Relaxed structures: Rb3NaAu2Sb2

In Rb3NaAu2Sb2, a fraction x of the Sb atoms was replaced by Bi. Every composition used one cell of 16 atoms with 4 of these sites, and the atoms and the lattice relaxed.

Rb3NaAu2Sb2 (Pm), relaxed in HSE06 (VASP):
{"group": "Pm", "cell": {"a": 6.459, "b": 6.63, "c": 6.938, "beta": 106.67}, "sites": [["Au", "2c", 0.4801, 0.2501, 0.8227], ["Na", "1b", 0.3167, 0.5, 0.3622], ["Rb", "1a", 0.0124, 0, 0.0008], ["Rb", "1a", 0.6493, 0, 0.3218], ["Rb", "1b", 0.951, 0.5, 0.6774], ["Sb", "1a", 0.2278, 0, 0.5591], ["Sb", "1b", 0.6997, 0.5, 0.1086]]}

Rb3NaAu2Sb2 (Pm), relaxed in PBEsol (VASP):
{"group": "Pm", "cell": {"a": 6.337, "b": 6.433, "c": 6.908, "beta": 106.95}, "sites": [["Au", "2c", 0.4839, 0.2487, 0.8221], ["Na", "1b", 0.3124, 0.5, 0.3693], ["Rb", "1a", 0.0142, 0, 0.9979], ["Rb", "1a", 0.6446, 0, 0.3172], ["Rb", "1b", 0.949, 0.5, 0.6805], ["Sb", "1a", 0.2213, 0, 0.5528], ["Sb", "1b", 0.7079, 0.5, 0.1135]]}

Rb3NaAu2Sb2 (Pm), relaxed in r2SCAN (VASP):
{"group": "Pm", "cell": {"a": 6.355, "b": 6.669, "c": 6.949, "beta": 107.67}, "sites": [["Au", "2c", 0.4822, 0.2547, 0.8207], ["Na", "1b", 0.3154, 0.5, 0.3723], ["Rb", "1a", 0.0068, 0, 0.9932], ["Rb", "1a", 0.6439, 0, 0.3091], ["Rb", "1b", 0.9529, 0.5, 0.6863], ["Sb", "1a", 0.2297, 0, 0.5576], ["Sb", "1b", 0.7042, 0.5, 0.1156]]}

Rb6Na2Au4BiSb3 (Cm), relaxed in PBEsol (VASP):
{"group": "Cm", "cell": {"a": 12.7, "b": 12.907, "c": 7.919, "beta": 122.99}, "sites": [["Au", "4b", 0.1693, 0.1256, 0.8259], ["Au", "4b", 0.1695, 0.3759, 0.8243], ["Bi", "2a", 0.1661, 0, 0.5463], ["Na", "4b", 0.0282, 0.2512, 0.3693], ["Rb", "2a", 0.3348, 0.5, 0.3166], ["Rb", "2a", 0.3362, 0, 0.3097], ["Rb", "2a", 0.4901, 0.5, 0.9922], ["Rb", "2a", 0.493, 0, 0.9984], ["Rb", "4b", 0.3667, 0.2508, 0.6816], ["Sb", "2a", 0.1652, 0.5, 0.5548], ["Sb", "4b", 0.2027, 0.2509, 0.1154]]}

Rb6Na2Au4BiSb3 (Cm), relaxed in r2SCAN (VASP):
{"group": "Cm", "cell": {"a": 12.69, "b": 13.446, "c": 7.849, "beta": 122.1}, "sites": [["Au", "4b", 0.1688, 0.1307, 0.824], ["Au", "4b", 0.1696, 0.3723, 0.8236], ["Bi", "2a", 0.164, 0, 0.5527], ["Na", "4b", 0.0297, 0.2519, 0.3698], ["Rb", "2a", 0.3308, 0.5, 0.308], ["Rb", "2a", 0.331, 0, 0.2986], ["Rb", "2a", 0.4909, 0.5, 0.9856], ["Rb", "2a", 0.4943, 0, 0.9925], ["Rb", "4b", 0.3683, 0.2505, 0.6891], ["Sb", "2a", 0.1623, 0.5, 0.5602], ["Sb", "4b", 0.206, 0.2512, 0.1202]]}

Rb3NaAu2BiSb (Pm), relaxed in HSE06 (VASP):
{"group": "Pm", "cell": {"a": 6.475, "b": 6.686, "c": 7.023, "beta": 106.94}, "sites": [["Au", "2c", 0.485, 0.2532, 0.8291], ["Bi", "1a", 0.2244, 0, 0.5554], ["Na", "1b", 0.3168, 0.5, 0.3598], ["Rb", "1a", 0.0071, 0, 0.9954], ["Rb", "1a", 0.6447, 0, 0.3136], ["Rb", "1b", 0.9497, 0.5, 0.6799], ["Sb", "1b", 0.7044, 0.5, 0.1132]]}

Rb3NaAu2BiSb (Pm), relaxed in PBEsol (VASP):
{"group": "Pm", "cell": {"a": 6.35, "b": 6.512, "c": 6.979, "beta": 107.49}, "sites": [["Au", "2c", 0.4881, 0.2553, 0.8272], ["Bi", "1a", 0.2188, 0, 0.5501], ["Na", "1b", 0.313, 0.5, 0.3682], ["Rb", "1a", 0.007, 0, 0.9915], ["Rb", "1a", 0.6384, 0, 0.3069], ["Rb", "1b", 0.9488, 0.5, 0.6844], ["Sb", "1b", 0.7149, 0.5, 0.12]]}

Rb3NaAu2BiSb (Pm), relaxed in r2SCAN (VASP):
{"group": "Pm", "cell": {"a": 6.365, "b": 6.768, "c": 7.013, "beta": 108.34}, "sites": [["Au", "2c", 0.4867, 0.2626, 0.8255], ["Bi", "1a", 0.2278, 0, 0.5549], ["Na", "1b", 0.3155, 0.5, 0.3715], ["Rb", "1a", 0.6372, 0, 0.2982], ["Rb", "1a", 0.9974, 0, 0.9854], ["Rb", "1b", 0.9539, 0.5, 0.6912], ["Sb", "1b", 0.712, 0.5, 0.1233]]}

Rb6Na2Au4Bi3Sb (Cm), relaxed in PBEsol (VASP):
{"group": "Cm", "cell": {"a": 12.745, "b": 13.215, "c": 7.836, "beta": 122.35}, "sites": [["Au", "4b", 0.4162, 0.381, 0.8179], ["Au", "4b", 0.4193, 0.1191, 0.8244], ["Bi", "2a", 0.4518, 0.5, 0.1315], ["Bi", "4b", 0.4162, 0.2491, 0.5513], ["Na", "2a", 0.2761, 0.5, 0.374], ["Na", "2a", 0.2801, 0, 0.3753], ["Rb", "2a", 0.1169, 0.5, 0.6874], ["Rb", "2a", 0.1185, 0, 0.6942], ["Rb", "4b", 0.0851, 0.2518, 0.3026], ["Rb", "4b", 0.2445, 0.249, 0.987], ["Sb", "2a", 0.4522, 0, 0.1223]]}

Rb6Na2Au4Bi3Sb (Cm), relaxed in r2SCAN (VASP):
{"group": "Cm", "cell": {"a": 12.779, "b": 13.633, "c": 7.834, "beta": 121.88}, "sites": [["Au", "4b", 0.416, 0.3809, 0.8171], ["Au", "4b", 0.4196, 0.1177, 0.8252], ["Bi", "2a", 0.4553, 0.5, 0.1305], ["Bi", "4b", 0.4138, 0.248, 0.5536], ["Na", "2a", 0.2774, 0.5, 0.3788], ["Na", "2a", 0.282, 0, 0.3766], ["Rb", "2a", 0.1183, 0.5, 0.6938], ["Rb", "2a", 0.1194, 0, 0.6987], ["Rb", "4b", 0.0813, 0.2515, 0.2958], ["Rb", "4b", 0.2445, 0.2491, 0.9826], ["Sb", "2a", 0.4555, 0, 0.1241]]}

Rb3NaAu2Bi2 (Pm), relaxed in PBEsol (VASP):
{"group": "Pm", "cell": {"a": 6.39, "b": 6.663, "c": 6.983, "beta": 108.69}, "sites": [["Au", "2c", 0.4842, 0.265, 0.8169], ["Bi", "1a", 0.2183, 0, 0.5515], ["Bi", "1b", 0.7293, 0.5, 0.1325], ["Na", "1b", 0.3211, 0.5, 0.3785], ["Rb", "1a", 0.6277, 0, 0.2996], ["Rb", "1a", 0.9922, 0, 0.9838], ["Rb", "1b", 0.96, 0.5, 0.6959]]}

Rb3NaAu2Bi2 (Pm), relaxed in r2SCAN (VASP):
{"group": "Pm", "cell": {"a": 6.411, "b": 6.856, "c": 7.038, "beta": 108.94}, "sites": [["Au", "2c", 0.4843, 0.2629, 0.8177], ["Bi", "1a", 0.2241, 0, 0.5523], ["Bi", "1b", 0.7206, 0.5, 0.1309], ["Na", "1b", 0.3205, 0.5, 0.3815], ["Rb", "1a", 0.6297, 0, 0.2944], ["Rb", "1a", 0.9908, 0, 0.9805], ["Rb", "1b", 0.9627, 0.5, 0.7006]]}
